Trigonal Ca4Tl4S4Br3Cl from first principles

Ca4Tl4S4Br3Cl was built from CaTlSCl (R3m) by replacing 75% of the Cl by Br in an ordered pattern.

Method
VASP relaxed the cell in r2SCAN+rVV10, with PBE PAW potentials (S, Cl, Ca_sv, Br, Tl_d), a 450 eV cutoff, Gaussian smearing of 0.02 eV. That geometry also served for the hybrid HSE06 (VASP). A copy was also relaxed with rev-vdW-DF2 (VASP).

Computing times, on virtual CPUs of a shared Intel Xeon server
Method | k-points | One run
r2SCAN+rVV10 (VASP) | 4×4×4 | 4.2 min on 8 CPUs
rev-vdW-DF2 (VASP) | 4×4×4 | 3.2 min on 8 CPUs
MGGAC (VASP) | 4×4×4 | 5.6 min on 2 CPUs
HSE06 (VASP) | 2×2×2 | 2.1 min on 16 CPUs
One run is the wall time to compute the 16-atom cell from scratch, at fixed geometry with those k-points, plus any analysis of its bands, orbitals and charges, which differs between methods.

Spin-orbit coupling is left out of the properties listed below, though the crystal holds Tl. The formation energy's elemental references include the Br2 molecule and the S8 molecule.

Structure
The crystal is trigonal (R3m). Its primitive cell in extended XYZ format, in Å:
16
Lattice="8.1872 0 0 4.0936 -7.0903 0 -4.0936 2.3634 -7.9194" pbc="T T T"
S 2.047 1.182 -6.055
S 4.088 -2.367 -6.132
S -2.047 1.188 -6.132
S 0.006 -2.367 -6.132
Br 8.196 -4.722 -2.884
Br 4.085 -4.722 -2.884
Br 2.047 -1.191 -2.884
Cl 6.14 -1.182 -3.08
Ca 4.12 -0.015 -4.63
Ca 6.14 -3.514 -4.63
Ca -0.027 -0.015 -4.63
Ca 2.047 -3.545 -4.667
Tl 8.147 -0.023 -0.055
Tl 2.047 -3.545 -0.082
Tl 4.134 -0.023 -0.055
Tl 6.14 -3.499 -0.055

Properties
Property | r2SCAN+rVV10 | HSE06 | rev-vdW-DF2
Band gap (eV) | 2.70 | 3.14 | 2.36
Formation energy (eV/atom) | −1.778 | n/a | −1.657
Volume per atom (Å³) | 28.73 | n/a | 28.87
Harmonic-mean electron mass (m_e) | 1.147 | n/a | 1.245

In r2SCAN+rVV10 the gap is direct in this ordered cell; the valence edge is mainly S p and Br p; the conduction edge is mainly Tl p and S p.